Relaxed structures: W4SSe7

Shear strain was applied to W4SSe7 between [010] and [001]. The strain is the decrease of the right angle between them, in hundredths of a radian. Indices refer to the conventional cell of the ordered crystal (Pm). On the hexagonal axes of the simpler crystal in which S and Se aren't told apart, [001] is of the type <0001> and [010] is of the type <11-20>. Only the atoms relaxed in the strained cells.

W4SSe7 (Pm), relaxed in PBE+D3(BJ) (VASP):
{"group": "Pm", "cell": {"a": 5.652, "b": 3.264, "c": 12.729, "beta": 90.01}, "sites": [["S", "1a", 0.667, 0, 0.8731], ["Se", "1a", 0.333, 0, 0.3821], ["Se", "1a", 0.3339, 0, 0.1163], ["Se", "1a", 0.6673, 0, 0.6185], ["Se", "1b", 0.1662, 0.5, 0.6211], ["Se", "1b", 0.1667, 0.5, 0.8859], ["Se", "1b", 0.8323, 0.5, 0.116], ["Se", "1b", 0.8335, 0.5, 0.3822], ["W", "1a", 0.3369, 0, 0.7532], ["W", "1a", 0.6668, 0, 0.2494], ["W", "1b", 0.1663, 0.5, 0.249], ["W", "1b", 0.8301, 0.5, 0.7532]]}

W4SSe7 (Pm), +1.2% shear strain between [010] and [001], relaxed in PBE+D3(BJ) (VASP):
12
Lattice="0 -0.0012 5.6525 3.2641 0.0196 0 0.0764 12.7288 -0.0002" pbc="T T T"
W 1.652 3.18 0.942
Se 1.696 7.915 0.938
Se 1.679 11.285 0.94
Se 0.029 1.481 1.889
Se 3.276 4.883 1.884
W 3.32 9.606 1.903
W 0.021 3.173 3.771
Se 0.064 7.872 3.77
S 3.311 11.132 3.768
Se 1.662 1.486 4.706
Se 1.644 4.874 4.713
W 1.687 9.597 4.69

W4SSe7 (Pm), +2.4% shear strain between [010] and [001], relaxed in PBE+D3(BJ) (VASP):
12
Lattice="0 -0.0012 5.6525 3.2641 0.0392 0 0.1528 12.7288 -0.0002" pbc="T T T"
W 1.673 3.19 0.949
Se 1.761 7.925 0.931
Se 1.726 11.295 0.933
Se 0.057 1.481 1.896
Se 3.287 4.902 1.891
W 3.376 9.626 1.896
W 0.042 3.174 3.778
Se 0.128 7.872 3.763
S 3.358 11.151 3.761
Se 1.693 1.496 4.713
Se 1.657 4.884 4.72
W 1.743 9.606 4.683

W4SSe7 (Pm), +3.6% shear strain between [010] and [001], relaxed in PBE+D3(BJ) (VASP):
12
Lattice="0 -0.0012 5.6525 3.2641 0.0588 0 0.2291 12.7288 -0.0002" pbc="T T T"
Se 1.826 7.936 0.92
Se 1.773 11.304 0.922
W 1.693 3.199 0.959
Se 0.086 1.482 1.908
Se 3.298 4.921 1.902
W 3.431 9.645 1.885
W 0.064 3.174 3.788
Se 0.193 7.872 3.752
S 3.405 11.17 3.75
Se 1.724 1.507 4.724
Se 1.669 4.893 4.731
W 1.798 9.616 4.672
